Relaxed structures: ZrSe3

A uniaxial stress strained ZrSe3 along [010]. Positive strain is tensile. The atoms and the rest of the lattice relaxed, so that the only stress is the imposed one.

ZrSe3 (P21/m), relaxed in optPBE-vdW (VASP):
{"group": "P2_1/m", "cell": {"a": 5.517, "b": 3.792, "c": 9.695, "beta": 97.3}, "sites": [["Se", "2e", 0.0427, 0.75, 0.823], ["Se", "2e", 0.2625, 0.25, 0.5538], ["Se", "2e", 0.3902, 0.25, 0.1715], ["Zr", "2e", 0.2156, 0.75, 0.3449]]}

ZrSe3 (P21/m), -2% uniaxial strain along [010], relaxed in r2SCAN+D3(BJ) (our DFT code):
{"group": "P2_1/m", "cell": {"a": 5.444, "b": 3.684, "c": 9.533, "beta": 97.46}, "sites": [["Se", "2e", 0.0434, 0.75, 0.8275], ["Se", "2e", 0.2631, 0.25, 0.5557], ["Se", "2e", 0.3864, 0.25, 0.1669], ["Zr", "2e", 0.215, 0.75, 0.344]]}

ZrSe3 (P21/m), -2% uniaxial strain along [010], relaxed in rVV10 (our DFT code):
{"group": "P2_1/m", "cell": {"a": 5.516, "b": 3.729, "c": 9.616, "beta": 97.2}, "sites": [["Se", "2e", 0.0449, 0.75, 0.8283], ["Se", "2e", 0.2628, 0.25, 0.5558], ["Se", "2e", 0.3904, 0.25, 0.1642], ["Zr", "2e", 0.2159, 0.75, 0.3421]]}

ZrSe3 (P21/m), -2% uniaxial strain along [010], relaxed in optPBE-vdW (VASP):
{"group": "P2_1/m", "cell": {"a": 5.534, "b": 3.717, "c": 9.751, "beta": 97.34}, "sites": [["Se", "2e", 0.0426, 0.75, 0.8238], ["Se", "2e", 0.2628, 0.25, 0.5551], ["Se", "2e", 0.3899, 0.25, 0.1716], ["Zr", "2e", 0.2155, 0.75, 0.3456]]}

ZrSe3 (P21/m), -2% uniaxial strain along [010], relaxed in HSE06+D3(BJ) (our DFT code):
{"group": "P2_1/m", "cell": {"a": 5.32, "b": 3.629, "c": 9.268, "beta": 97.47}, "sites": [["Se", "2e", 0.0512, 0.75, 0.8323], ["Se", "2e", 0.2634, 0.25, 0.5575], ["Se", "2e", 0.3873, 0.25, 0.1588], ["Zr", "2e", 0.2144, 0.75, 0.3402]]}

ZrSe3 (P21/m), -1% uniaxial strain along [010], relaxed in rVV10 (our DFT code):
{"group": "P2_1/m", "cell": {"a": 5.509, "b": 3.767, "c": 9.585, "beta": 97.18}, "sites": [["Se", "2e", 0.0448, 0.75, 0.8278], ["Se", "2e", 0.2627, 0.25, 0.5552], ["Se", "2e", 0.3905, 0.25, 0.1641], ["Zr", "2e", 0.216, 0.75, 0.3418]]}

ZrSe3 (P21/m), -1% uniaxial strain along [010], relaxed in optPBE-vdW (VASP):
{"group": "P2_1/m", "cell": {"a": 5.526, "b": 3.755, "c": 9.724, "beta": 97.38}, "sites": [["Se", "2e", 0.0432, 0.75, 0.8234], ["Se", "2e", 0.2628, 0.25, 0.5544], ["Se", "2e", 0.3895, 0.25, 0.1715], ["Zr", "2e", 0.2153, 0.75, 0.3452]]}

ZrSe3 (P21/m), -1% uniaxial strain along [010], relaxed in HSE06+D3(BJ) (our DFT code):
{"group": "P2_1/m", "cell": {"a": 5.316, "b": 3.666, "c": 9.24, "beta": 97.52}, "sites": [["Se", "2e", 0.0514, 0.75, 0.8319], ["Se", "2e", 0.2633, 0.25, 0.5568], ["Se", "2e", 0.387, 0.25, 0.1591], ["Zr", "2e", 0.2142, 0.75, 0.34]]}

ZrSe3 (P21/m), +1% uniaxial strain along [010], relaxed in rVV10 (our DFT code):
{"group": "P2_1/m", "cell": {"a": 5.49, "b": 3.843, "c": 9.53, "beta": 97.32}, "sites": [["Se", "2e", 0.0474, 0.75, 0.8266], ["Se", "2e", 0.2628, 0.25, 0.5538], ["Se", "2e", 0.3883, 0.25, 0.1634], ["Zr", "2e", 0.2151, 0.75, 0.341]]}

ZrSe3 (P21/m), +1% uniaxial strain along [010], relaxed in optPBE-vdW (VASP):
{"group": "P2_1/m", "cell": {"a": 5.508, "b": 3.831, "c": 9.665, "beta": 97.32}, "sites": [["Se", "2e", 0.0433, 0.75, 0.8226], ["Se", "2e", 0.2625, 0.25, 0.5531], ["Se", "2e", 0.39, 0.25, 0.1714], ["Zr", "2e", 0.2154, 0.75, 0.3445]]}

ZrSe3 (P21/m), +1% uniaxial strain along [010], relaxed in HSE06+D3(BJ) (our DFT code):
{"group": "P2_1/m", "cell": {"a": 5.303, "b": 3.741, "c": 9.185, "beta": 97.54}, "sites": [["Se", "2e", 0.0523, 0.75, 0.8308], ["Se", "2e", 0.2632, 0.25, 0.5554], ["Se", "2e", 0.3862, 0.25, 0.1587], ["Zr", "2e", 0.2139, 0.75, 0.3392]]}

ZrSe3 (P21/m), +2% uniaxial strain along [010], relaxed in rVV10 (our DFT code):
{"group": "P2_1/m", "cell": {"a": 5.481, "b": 3.881, "c": 9.493, "beta": 97.25}, "sites": [["Se", "2e", 0.0473, 0.75, 0.826], ["Se", "2e", 0.2627, 0.25, 0.5532], ["Se", "2e", 0.3885, 0.25, 0.1628], ["Zr", "2e", 0.2153, 0.75, 0.3406]]}

ZrSe3 (P21/m), +2% uniaxial strain along [010], relaxed in optPBE-vdW (VASP):
{"group": "P2_1/m", "cell": {"a": 5.499, "b": 3.868, "c": 9.636, "beta": 97.39}, "sites": [["Se", "2e", 0.0444, 0.75, 0.8221], ["Se", "2e", 0.2625, 0.25, 0.5525], ["Se", "2e", 0.3892, 0.25, 0.171], ["Zr", "2e", 0.215, 0.75, 0.3441]]}

ZrSe3 (P21/m), +2% uniaxial strain along [010], relaxed in HSE06+D3(BJ) (our DFT code):
{"group": "P2_1/m", "cell": {"a": 5.296, "b": 3.778, "c": 9.156, "beta": 97.56}, "sites": [["Se", "2e", 0.0528, 0.75, 0.8302], ["Se", "2e", 0.2632, 0.25, 0.5546], ["Se", "2e", 0.3858, 0.25, 0.1585], ["Zr", "2e", 0.2137, 0.75, 0.3388]]}

ZrSe3 (P21/m), +2% uniaxial strain along [010], other dimensions held, relaxed in rVV10 (our DFT code):
{"group": "P2_1/m", "cell": {"a": 5.5, "b": 3.881, "c": 9.556, "beta": 97.18}, "sites": [["Se", "2e", 0.0447, 0.75, 0.8251], ["Se", "2e", 0.2624, 0.25, 0.553], ["Se", "2e", 0.39, 0.25, 0.1655], ["Zr", "2e", 0.2158, 0.75, 0.3416]]}

ZrSe3 (P21/m), +2% uniaxial strain along [010], other dimensions held, relaxed in optPBE-vdW (VASP):
{"group": "P2_1/m", "cell": {"a": 5.516, "b": 3.868, "c": 9.696, "beta": 97.36}, "sites": [["Se", "2e", 0.0425, 0.75, 0.8209], ["Se", "2e", 0.2623, 0.25, 0.5522], ["Se", "2e", 0.3899, 0.25, 0.1735], ["Zr", "2e", 0.2153, 0.75, 0.3451]]}

ZrSe3 (P21/m), +2% uniaxial strain along [010], other dimensions held, relaxed in HSE06+D3(BJ) (our DFT code):
{"group": "P2_1/m", "cell": {"a": 5.309, "b": 3.778, "c": 9.218, "beta": 97.52}, "sites": [["Se", "2e", 0.0513, 0.75, 0.8293], ["Se", "2e", 0.2629, 0.25, 0.5543], ["Se", "2e", 0.3865, 0.25, 0.161], ["Zr", "2e", 0.2136, 0.75, 0.3398]]}
